Computed properties of HfZr2S2Se2Te2 (C2)

This crystal was modelled from Hf3S2Se2Te2 (C2; itself made from HfSe2 by substitution) by replacing 66.7% of the Hf by Zr in an ordered pattern.

How was it computed?
r2SCAN+D3(BJ): meta-GGA DFT (our DFT code), gave the structure
HSE06: hybrid DFT (our DFT code), at the r2SCAN+D3(BJ) geometry
rVV10: plane-wave DFT (our DFT code), relaxed for itself
vdW-DF-cx: plane-wave DFT (VASP), at the r2SCAN+D3(BJ) geometry

Computing times, on virtual CPUs of a shared Intel Xeon (Granite Rapids) server
Method | k-points | One run
r2SCAN+D3(BJ) (our DFT code) | 6×6×5 | 5.4 min on 2 CPUs
r2SCAN+D3(BJ) (VASP) | 6×6×5 | not given
rVV10 (our DFT code) | 6×6×5 | 4.9 min on 1 CPU
vdW-DF-cx (VASP) | 6×6×5 | not given
r2SCAN+rVV10 (VASP) | 6×6×5 | not given
HSE06 (our DFT code) | 3×3×3 | 7.4 min on 1 CPU
One run is the wall time to compute the 9-atom cell from scratch, at fixed geometry with those k-points, plus any analysis of its bands, orbitals and charges, which differs between methods.

Spin-orbit coupling is left out of the properties listed below, though the crystal holds Te. The formation energy's elemental references include the S8 molecule.

Where are the atoms?
{"space_group": "C2 (No. 5)", "abc_angstrom": [6.587, 11.408, 6.508], "angles": [90, 93.49, 90], "sites": [["S", "4c", 0.1819, 0.8334, 0.211], ["Se", "4c", 0.1841, 0.1639, 0.2386], ["Te", "4c", 0.1785, 0.5018, 0.2828], ["Zr", "2a", 0, 0.9969, 0], ["Zr", "2a", 0, 0.3289, 0], ["Hf", "2a", 0, 0.676, 0]]}

What does the calculation predict?
Band gap (eV): r2SCAN+D3(BJ) gives 0.42, HSE06 gives 0.74, rVV10 gives 0.12, vdW-DF-cx gives 0.13
Formation energy (eV/atom): r2SCAN+D3(BJ) gives −1.481, rVV10 gives −1.257
Volume per atom (Å³): r2SCAN+D3(BJ) gives 27.12, rVV10 gives 27.55

In r2SCAN+D3(BJ) the gap is indirect; the valence edge is mainly Te p and Se p; the conduction edge is mainly Zr d and Hf d.